Relaxed structures from a DFT study of Cu on Zr's site in Pb2ZrTiO6 (R3m)

They can include metastable forms and reference structures, such as a clean host or a free molecule. Learned potentials proposed many of the starting structures, and made any amorphous part.

A periodic cell (36 O, 12 Pb, 6 Ti and 6 Zr atoms), relaxed in DD-RSH-CAM:
60
Lattice="5.7339 -6.621 -4.7477 -2.867 8.2762 -4.7477 5.7339 6.621 4.7477" pbc="T T T"
Pb 2.867 1.695 -9.465
O 4.218 2.443 -7.619
Pb 2.872 4.964 -7.119
Ti 2.906 1.661 -6.222
O 5.74 -1.65 -5.322
O 4.289 0.844 -5.312
O 2.881 3.327 -5.331
O 1.426 5.807 -5.322
O 4.311 5.816 -5.314
O 7.164 5.806 -5.329
Pb 2.898 -1.613 -4.704
Pb -0.004 3.343 -4.718
Pb 5.737 3.336 -4.703
Pb 2.881 8.289 -4.72
Zr 5.766 0.009 -3.845
Zr 2.879 4.977 -3.847
Zr 8.607 4.993 -3.842
O 7.263 -0.877 -2.867
O 4.216 -0.844 -2.871
O 5.708 1.757 -2.871
O 1.338 4.109 -2.873
O 4.38 4.091 -2.873
O 7.096 4.074 -2.87
O 2.818 6.727 -2.876
O 8.567 6.735 -2.866
O 4.232 9.036 -2.875
O 1.515 9.061 -2.868
O 7.242 9.064 -2.879
Pb 2.964 1.666 -2.376
Pb 8.671 1.738 -2.386
Pb 0.112 6.655 -2.377
Pb 5.791 6.726 -2.378
Ti 2.878 -1.645 -1.477
Ti 8.598 -1.627 -1.472
Ti 0.038 3.322 -1.475
Ti 5.765 3.344 -1.472
Ti 2.89 8.314 -1.472
O 2.879 0.004 -0.574
O 8.615 0.003 -0.569
O 1.428 2.501 -0.568
O 4.31 2.499 -0.573
O 7.163 2.498 -0.565
O 10.052 2.492 -0.577
O 5.741 4.969 -0.572
O 1.445 7.469 -0.571
O 4.301 7.48 -0.57
O 7.18 7.469 -0.576
O 2.878 9.942 -0.583
O 4.314 12.43 -0.566
Pb 2.906 4.971 0.039
Zr 2.881 1.663 0.899
Zr 8.603 1.686 0.896
Zr 5.755 6.642 0.902
O 2.876 3.419 1.869
O 8.619 3.425 1.875
O 4.237 5.745 1.876
O 7.248 5.741 1.875
O 5.722 8.387 1.878
O 4.358 10.692 1.863
Pb 5.719 3.386 2.375

A periodic cell (1 Cu, 36 O, 12 Pb, 6 Ti and 5 Zr atoms, charge +3, net moment 2 μB), relaxed in HSE06:
60
Lattice="5.7339 -6.621 -4.7477 -2.867 8.2762 -4.7477 5.7339 6.621 4.7477" pbc="T T T"
O 4.174 2.402 -7.603
Pb 2.943 4.74 -7.221
Ti 2.98 1.637 -6.235
O 1.388 5.585 -5.437
O 7.203 5.765 -5.386
O 5.626 -1.633 -5.343
O 2.836 3.255 -5.255
O 4.362 5.718 -5.338
O 4.182 0.747 -5.24
Pb 3.138 -1.632 -4.994
Pb 0.148 3.435 -4.9
Pb 5.818 3.169 -4.793
Pb 5.688 -6.468 -4.679
Zr 5.899 -0.104 -3.908
Zr 8.567 4.935 -3.887
Zr 2.893 5.034 -3.9
O 4.25 -1.028 -2.889
O 7.396 -1.045 -2.902
O 5.613 1.652 -2.929
O 6.969 4.069 -2.875
O 1.242 4.158 -2.921
O 2.55 6.795 -2.93
O 4.039 8.974 -2.865
O 4.204 4.053 -2.764
O 8.362 6.694 -2.818
O 7.141 9.195 -2.822
O 1.705 10.584 -2.826
Pb 3.104 1.805 -2.554
Pb 8.765 1.899 -2.501
Pb 0.112 6.505 -2.53
Pb 5.977 6.602 -2.484
Ti 3.029 -1.575 -1.542
Ti 0.034 3.279 -1.499
Ti 5.747 3.291 -1.48
Ti 8.568 -1.551 -1.424
Ti 2.992 8.194 -1.414
O 1.308 7.503 -0.654
O 7.063 2.335 -0.608
O 4.272 2.367 -0.634
O 1.311 2.524 -0.558
O 8.59 -0.056 -0.481
O 9.917 2.57 -0.458
O 5.708 4.875 -0.515
O 4.157 7.241 -0.459
O 7.085 7.469 -0.549
O 2.805 9.778 -0.459
O 4.281 12.416 -0.453
O 3.045 -0.16 -0.448
Pb 5.705 0.189 -0.193
Pb 3.166 4.808 -0.208
Cu 2.709 1.393 0.604
Zr 5.818 6.73 0.839
Zr 8.453 1.675 0.905
O 4.379 5.356 1.839
O 3.357 2.746 1.881
O 8.026 3.385 1.931
O 5.538 8.359 1.934
O 4.186 10.679 1.995
O 7.147 5.803 2.071
Pb 5.973 3.996 2.512

A periodic cell (1 Cu, 36 O, 12 Pb, 6 Ti and 5 Zr atoms, charge +2, net moment 3 μB), relaxed in HSE06:
60
Lattice="5.7339 -6.621 -4.7477 -2.867 8.2762 -4.7477 5.7339 6.621 4.7477" pbc="T T T"
O 4.172 2.338 -7.69
Ti 3.008 1.708 -6.292
O 5.564 -1.62 -5.372
O 1.44 5.565 -5.38
O 4.305 5.729 -5.371
O 4.232 0.763 -5.262
O 7.089 5.818 -5.262
O 2.85 3.206 -5.238
Pb 3.11 -1.565 -4.946
Pb 0.211 3.425 -4.866
Pb 5.811 3.27 -4.667
Pb 8.523 8.208 -4.708
Zr 8.612 4.901 -3.974
Zr 5.87 -0.067 -3.931
Zr 2.914 5.117 -3.913
O 7.275 -1.133 -2.935
O 5.629 1.66 -2.881
O 1.301 4.132 -2.901
O 8.467 6.624 -2.855
O 2.645 6.833 -2.902
O 3.995 9.124 -2.859
O 4.296 -1.001 -2.847
O 4.257 4.028 -2.821
O 7.015 4.062 -2.805
O 7.134 8.961 -2.833
Pb 3.16 1.902 -2.737
O 0.843 10.343 -2.596
Pb 5.76 -3.241 -2.515
Pb 8.848 1.875 -2.516
Pb 0.058 6.6 -2.537
Pb 6.084 6.633 -2.45
Ti 2.981 -1.635 -1.509
Ti 0.057 3.318 -1.509
Ti 8.634 -1.509 -1.422
Ti 5.743 3.317 -1.428
Ti 3.038 8.198 -1.426
O 4.233 2.321 -0.605
O 1.387 7.44 -0.631
O 8.542 -0.003 -0.513
O 7.043 2.409 -0.506
O 9.951 2.512 -0.513
O 4.249 7.336 -0.463
O 7.15 7.354 -0.508
O 2.736 9.809 -0.513
O 4.337 12.337 -0.501
O 1.331 2.694 -0.437
O 5.645 4.863 -0.446
O 3.166 -0.286 -0.31
Pb 5.7 0.255 -0.254
Pb 3.093 5.025 -0.163
Cu 2.51 1.378 0.199
Zr 8.577 1.671 0.881
Zr 5.854 6.636 0.945
O 8.499 3.343 1.935
O 4.206 5.586 1.881
O 4.247 10.616 1.91
O 2.988 3.013 1.986
O 5.641 8.323 1.992
O 7.246 5.712 2.054
Pb 6.118 3.505 2.225

A periodic cell (1 Cu, 36 O, 12 Pb, 6 Ti and 5 Zr atoms, charge -1, net moment 2 μB), relaxed in HSE06:
60
Lattice="5.7339 -6.621 -4.7477 -2.867 8.2762 -4.7477 5.7339 6.621 4.7477" pbc="T T T"
O 4.127 2.263 -7.556
Ti 2.898 1.7 -6.212
O 7.079 5.679 -5.362
O 5.731 -1.751 -5.262
O 4.245 0.766 -5.268
O 2.803 3.272 -5.255
O 1.404 5.74 -5.312
O 4.274 5.781 -5.318
Pb 2.947 -1.643 -4.764
Pb 5.77 3.394 -4.793
Pb 5.773 -6.459 -4.726
Pb 0.144 3.241 -4.731
Zr 5.766 0.014 -3.907
Zr 2.884 5.025 -3.858
Zr 8.663 4.959 -3.907
O 4.319 -0.976 -2.867
O 7.279 -1.043 -2.935
O 5.766 1.713 -2.882
O 4.387 4.105 -2.893
O 7.096 4.057 -2.948
O 2.754 6.777 -2.871
O 7.174 9.03 -2.858
O 1.297 9.148 -2.944
O 4.098 9.138 -2.858
O 1.386 4.021 -2.844
O 8.429 6.63 -2.848
Pb 0.027 7.07 -2.561
Pb 6.001 6.611 -2.468
Pb 2.742 11.368 -2.451
Pb 5.641 -3.169 -2.435
Pb 8.724 1.808 -2.445
Pb 2.871 1.714 -2.32
Ti 2.811 -1.685 -1.501
Ti 0.046 3.347 -1.463
Ti 5.77 3.314 -1.528
Ti 2.936 8.207 -1.476
Ti 8.579 -1.602 -1.448
O 2.902 -0.08 -0.584
O 10.064 2.414 -0.561
O 4.394 2.511 -0.626
O 7.215 2.506 -0.608
O 5.776 4.97 -0.607
O 1.404 7.453 -0.598
O 7.101 7.457 -0.566
O 2.797 9.904 -0.595
O 4.284 12.386 -0.581
O 8.61 -0.039 -0.545
O 1.419 2.404 -0.534
O 4.223 7.423 -0.513
Pb 5.418 0.184 -0.039
Pb 2.955 4.952 -0.045
Cu 2.732 1.663 0.79
Zr 8.546 1.639 0.873
Zr 5.772 6.561 0.896
O 2.747 3.377 1.843
O 8.619 3.384 1.848
O 4.225 5.665 1.854
O 7.317 5.738 1.863
O 5.736 8.312 1.868
O 4.331 10.607 1.897

A periodic cell (1 Cu, 36 O, 12 Pb, 6 Ti and 5 Zr atoms, charge -2, net moment 1 μB), relaxed in HSE06:
60
Lattice="5.7339 -6.621 -4.7477 -2.867 8.2762 -4.7477 5.7339 6.621 4.7477" pbc="T T T"
O 4.061 2.477 -7.569
Ti 2.905 1.651 -6.221
O 5.702 -1.631 -5.352
O 4.28 0.825 -5.299
O 2.814 3.301 -5.288
O 4.322 5.729 -5.337
O 7.121 5.747 -5.337
O 1.412 5.855 -5.254
Pb 2.853 -1.572 -4.688
Pb 5.763 3.308 -4.737
Zr 2.886 4.963 -3.882
Zr 8.618 5.014 -3.936
Zr 5.778 -0.033 -3.843
O 7.243 -1.005 -2.882
O 4.202 -0.787 -2.853
O 5.803 1.727 -2.896
O 7.131 4.049 -2.921
O 4.407 4.094 -2.889
O 1.303 4.152 -2.888
O 2.818 6.71 -2.876
O 8.571 6.707 -2.859
O 4.254 9.025 -2.877
O 7.147 9.003 -2.867
O 1.607 9.095 -2.864
Pb 6.085 -3.495 -2.505
Pb 8.569 1.876 -2.432
Pb 0.076 6.611 -2.425
Pb 5.792 6.813 -2.433
Pb 2.894 1.531 -2.274
Ti 8.6 -1.57 -1.46
Ti -0.013 3.311 -1.502
Ti 5.743 3.376 -1.504
Ti 2.861 8.247 -1.49
Ti 2.876 -1.736 -1.447
O 8.587 -0.024 -0.56
O 1.356 2.529 -0.589
O 4.397 2.536 -0.609
O 7.208 2.531 -0.589
O 10.029 2.487 -0.567
O 5.761 4.978 -0.562
O 1.427 7.444 -0.585
O 7.143 7.45 -0.569
O 4.314 7.483 -0.579
O 2.846 9.912 -0.574
O 2.879 0.036 -0.493
O 4.356 12.466 -0.478
Pb 5.559 0.05 0.014
Pb 0.124 0.085 0.039
Pb 2.867 4.661 0.007
Pb 5.759 9.882 -0.002
Cu 2.851 1.505 0.887
Zr 8.576 1.708 0.896
Zr 5.692 6.586 0.906
O 2.868 3.219 1.812
O 8.601 3.453 1.91
O 4.196 5.644 1.87
O 7.258 5.837 1.891
O 5.703 8.376 1.851
O 4.314 10.663 1.853
Pb 5.332 3.057 2.186

A periodic cell (1 Cu, 36 O, 12 Pb, 6 Ti and 5 Zr atoms, charge +3, net moment 2 μB), relaxed in DD-RSH-CAM:
60
Lattice="5.7339 -6.621 -4.7477 -2.867 8.2762 -4.7477 5.7339 6.621 4.7477" pbc="T T T"
Pb 2.782 1.77 -9.4
O 4.138 2.425 -7.635
Pb 2.943 4.604 -7.269
Ti 2.966 1.605 -6.225
O 1.364 5.571 -5.418
O 7.213 5.786 -5.386
O 5.619 -1.62 -5.349
O 4.209 0.776 -5.267
O 2.844 3.253 -5.279
O 4.368 5.772 -5.294
Pb 3.162 -1.702 -4.955
Pb 0.111 3.501 -4.891
Pb 5.825 3.132 -4.794
Zr 5.916 -0.142 -3.888
Zr 8.557 4.924 -3.889
Zr 2.896 5.029 -3.925
O 4.251 -1.024 -2.886
O 7.411 -1.02 -2.874
O 5.603 1.65 -2.944
O 1.241 4.144 -2.909
O 6.969 4.069 -2.864
O 2.576 6.779 -2.919
O 7.149 9.253 -2.85
O 4.207 4.026 -2.815
O 8.359 6.705 -2.838
O 4.023 8.967 -2.838
O 1.692 10.645 -2.843
Pb 3.164 1.816 -2.63
Pb 8.791 1.892 -2.471
Pb 0.12 6.532 -2.49
Pb 5.971 6.5 -2.449
Ti 3.042 -1.573 -1.533
Ti 0.055 3.308 -1.526
Ti 5.735 3.254 -1.485
Ti 8.557 -1.546 -1.401
Ti 3.007 8.186 -1.381
O 4.226 2.386 -0.673
O 7.018 2.326 -0.591
O 1.33 7.484 -0.64
O 7.107 7.456 -0.555
O 8.59 -0.04 -0.473
O 1.255 2.533 -0.523
O 9.856 2.62 -0.478
O 5.676 4.864 -0.545
O 4.273 12.391 -0.47
O 3.094 -0.186 -0.428
O 4.191 7.245 -0.446
O 2.8 9.762 -0.438
Pb 3.23 4.846 -0.193
Pb 5.715 0.11 -0.145
Cu 2.667 1.443 0.498
Zr 8.418 1.667 0.913
Zr 5.844 6.761 0.86
O 4.408 5.39 1.839
O 3.364 2.812 1.872
O 8.015 3.39 1.913
O 5.534 8.366 1.952
O 4.209 10.692 1.961
O 7.154 5.803 2.082
Pb 5.969 4.023 2.514

A periodic cell (1 Cu, 36 O, 12 Pb, 6 Ti and 5 Zr atoms, charge +2, net moment 3 μB), relaxed in DD-RSH-CAM:
60
Lattice="5.7339 -6.621 -4.7477 -2.867 8.2762 -4.7477 5.7339 6.621 4.7477" pbc="T T T"
O 4.156 2.31 -7.678
Ti 3 1.704 -6.287
O 5.571 -1.626 -5.374
O 1.44 5.578 -5.375
O 4.292 5.761 -5.372
O 4.234 0.748 -5.281
O 2.859 3.205 -5.257
O 7.071 5.83 -5.259
Pb 3.119 -1.551 -4.939
Pb 0.201 3.448 -4.844
Pb 8.512 8.174 -4.679
Pb 5.801 3.256 -4.646
Zr 8.604 4.889 -3.981
Zr 5.872 -0.076 -3.922
Zr 2.911 5.127 -3.906
O 7.274 -1.117 -2.921
O 4.297 -1.021 -2.863
O 5.617 1.659 -2.902
O 1.296 4.143 -2.907
O 8.453 6.608 -2.867
O 2.662 6.827 -2.886
O 4.001 9.117 -2.857
O 4.255 4.018 -2.846
O 7.014 4.047 -2.815
O 7.138 8.949 -2.845
Pb 3.178 1.925 -2.721
O 0.846 10.398 -2.584
Pb 5.753 -3.245 -2.46
Pb 8.863 1.875 -2.503
Pb 0.047 6.601 -2.488
Pb 6.085 6.612 -2.431
Ti 2.978 -1.631 -1.519
Ti 0.057 3.312 -1.515
Ti 8.635 -1.495 -1.417
Ti 5.748 3.316 -1.416
Ti 3.045 8.195 -1.426
O 4.264 2.332 -0.628
O 1.411 7.419 -0.623
O 8.534 0.005 -0.509
O 7.039 2.404 -0.504
O 9.949 2.52 -0.522
O 1.32 2.678 -0.47
O 5.642 4.867 -0.457
O 4.253 7.342 -0.462
O 7.158 7.344 -0.514
O 2.733 9.801 -0.519
O 4.338 12.321 -0.516
O 3.135 -0.281 -0.359
Pb 5.726 0.27 -0.231
Pb 3.114 5.067 -0.145
Cu 2.488 1.368 0.199
Zr 8.592 1.667 0.879
Zr 5.865 6.648 0.953
O 8.494 3.332 1.937
O 4.197 5.613 1.885
O 4.251 10.615 1.89
O 2.966 3.023 1.955
O 7.243 5.686 2.039
O 5.637 8.332 1.979
Pb 6.145 3.495 2.223
